Relaxed structures: GeBi4Te7

Shear strain was applied to GeBi4Te7 between [1-100] and [0001]. The strain is the decrease of the right angle between them, in hundredths of a radian. Only the atoms relaxed in the strained cells.

GeBi4Te7 (P-3m1), relaxed in BEEF-vdW (VASP):
{"group": "P-3m1", "cell": {"a": 4.453, "c": 25.033}, "sites": [["Bi", "2d", "1/3", "2/3", 0.1521], ["Bi", "2d", "1/3", "2/3", 0.4165], ["Ge", "1a", 0, 0, 0], ["Te", "1b", 0, 0, 0.5], ["Te", "2c", 0, 0, 0.2217], ["Te", "2d", "1/3", "2/3", 0.6532], ["Te", "2d", "1/3", "2/3", 0.9325]]}

GeBi4Te7 (P-3m1), +1.5% shear strain between [1-100] and [0001], relaxed in r2SCAN+rVV10 (our DFT code):
{"group": "C2/m", "cell": {"a": 7.55, "b": 4.359, "c": 24.409, "beta": 90.86}, "sites": [["Bi", "4i", 0.1641, 0.5, 0.4159], ["Bi", "4i", 0.1714, 0.5, 0.1523], ["Ge", "2a", 0, 0, 0], ["Te", "2c", 0, 0, 0.5], ["Te", "4i", 0.0073, 0, 0.2232], ["Te", "4i", 0.1647, 0.5, 0.9328], ["Te", "4i", 0.172, 0.5, 0.6551]]}

GeBi4Te7 (P-3m1), +1.5% shear strain between [1-100] and [0001], relaxed in rVV10 (our DFT code):
{"group": "C2/m", "cell": {"a": 7.723, "b": 4.459, "c": 24.239, "beta": 90.86}, "sites": [["Bi", "4i", 0.1649, 0.5, 0.4142], ["Bi", "4i", 0.1698, 0.5, 0.1563], ["Ge", "2a", 0, 0, 0], ["Te", "2c", 0, 0, 0.5], ["Te", "4i", 0.0055, 0, 0.2286], ["Te", "4i", 0.1654, 0.5, 0.9305], ["Te", "4i", 0.1709, 0.5, 0.6582]]}

GeBi4Te7 (P-3m1), +1.5% shear strain between [1-100] and [0001], relaxed in BEEF-vdW (VASP):
{"group": "C2/m", "cell": {"a": 7.713, "b": 4.453, "c": 25.044, "beta": 90.86}, "sites": [["Bi", "4i", 0.1639, 0.5, 0.4165], ["Bi", "4i", 0.1718, 0.5, 0.152], ["Ge", "2a", 0, 0, 0], ["Te", "2c", 0, 0, 0.5], ["Te", "4i", 0.0079, 0, 0.2215], ["Te", "4i", 0.1645, 0.5, 0.9326], ["Te", "4i", 0.1723, 0.5, 0.6531]]}

GeBi4Te7 (P-3m1), +3% shear strain between [1-100] and [0001], relaxed in r2SCAN+rVV10 (our DFT code):
{"group": "C2/m", "cell": {"a": 7.551, "b": 4.359, "c": 24.411, "beta": 91.72}, "sites": [["Bi", "4i", 0.1617, 0.5, 0.416], ["Bi", "4i", 0.1758, 0.5, 0.1521], ["Ge", "2a", 0, 0, 0], ["Te", "2c", 0, 0, 0.5], ["Te", "4i", 0.0143, 0, 0.223], ["Te", "4i", 0.1628, 0.5, 0.9329], ["Te", "4i", 0.1771, 0.5, 0.6549]]}

GeBi4Te7 (P-3m1), +3% shear strain between [1-100] and [0001], relaxed in rVV10 (our DFT code):
{"group": "C2/m", "cell": {"a": 7.724, "b": 4.459, "c": 24.241, "beta": 91.72}, "sites": [["Bi", "4i", 0.1633, 0.5, 0.4143], ["Bi", "4i", 0.1726, 0.5, 0.1561], ["Ge", "2a", 0, 0, 0], ["Te", "2c", 0, 0, 0.5], ["Te", "4i", 0.0107, 0, 0.2283], ["Te", "4i", 0.1643, 0.5, 0.9306], ["Te", "4i", 0.1749, 0.5, 0.658]]}

GeBi4Te7 (P-3m1), +3% shear strain between [1-100] and [0001], relaxed in BEEF-vdW (VASP):
{"group": "C2/m", "cell": {"a": 7.714, "b": 4.453, "c": 25.046, "beta": 91.72}, "sites": [["Bi", "4i", 0.1611, 0.5, 0.4166], ["Bi", "4i", 0.1766, 0.5, 0.1517], ["Ge", "2a", 0, 0, 0], ["Te", "2c", 0, 0, 0.5], ["Te", "4i", 0.0155, 0, 0.2212], ["Te", "4i", 0.1624, 0.5, 0.9327], ["Te", "4i", 0.1779, 0.5, 0.653]]}

GeBi4Te7 (P-3m1), +4.5% shear strain between [1-100] and [0001], relaxed in r2SCAN+rVV10 (our DFT code):
{"group": "C2/m", "cell": {"a": 7.552, "b": 4.359, "c": 24.414, "beta": 92.58}, "sites": [["Bi", "4i", 0.1593, 0.5, 0.4162], ["Bi", "4i", 0.1799, 0.5, 0.1517], ["Ge", "2a", 0, 0, 0], ["Te", "2c", 0, 0, 0.5], ["Te", "4i", 0.0212, 0, 0.2225], ["Te", "4i", 0.161, 0.5, 0.933], ["Te", "4i", 0.1822, 0.5, 0.6546]]}

GeBi4Te7 (P-3m1), +4.5% shear strain between [1-100] and [0001], relaxed in rVV10 (our DFT code):
{"group": "C2/m", "cell": {"a": 7.725, "b": 4.459, "c": 24.244, "beta": 92.58}, "sites": [["Bi", "4i", 0.1617, 0.5, 0.4145], ["Bi", "4i", 0.1753, 0.5, 0.1557], ["Ge", "2a", 0, 0, 0], ["Te", "2c", 0, 0, 0.5], ["Te", "4i", 0.0157, 0, 0.2279], ["Te", "4i", 0.1632, 0.5, 0.9308], ["Te", "4i", 0.1789, 0.5, 0.6578]]}

GeBi4Te7 (P-3m1), +4.5% shear strain between [1-100] and [0001], relaxed in BEEF-vdW (VASP):
{"group": "C2/m", "cell": {"a": 7.715, "b": 4.453, "c": 25.049, "beta": 92.58}, "sites": [["Bi", "4i", 0.1585, 0.5, 0.4168], ["Bi", "4i", 0.1812, 0.5, 0.1514], ["Ge", "2a", 0, 0, 0], ["Te", "2c", 0, 0, 0.5], ["Te", "4i", 0.023, 0, 0.2208], ["Te", "4i", 0.1604, 0.5, 0.9329], ["Te", "4i", 0.1833, 0.5, 0.6527]]}

GeBi4Te7 (P-3m1), +4.5% shear strain between [1-100] and [0001], relaxed in optB88-vdW (CP2K):
{"group": "C2/m", "cell": {"a": 7.739, "b": 4.467, "c": 24.457, "beta": 92.58}, "sites": [["Bi", "4i", 0.1606, 0.5, 0.4153], ["Bi", "4i", 0.1775, 0.5, 0.1544], ["Ge", "2a", 0, 0, 0], ["Te", "2c", 0, 0, 0.5], ["Te", "4i", 0.0181, 0, 0.2265], ["Te", "4i", 0.1624, 0.5, 0.9309], ["Te", "4i", 0.1803, 0.5, 0.6569]]}
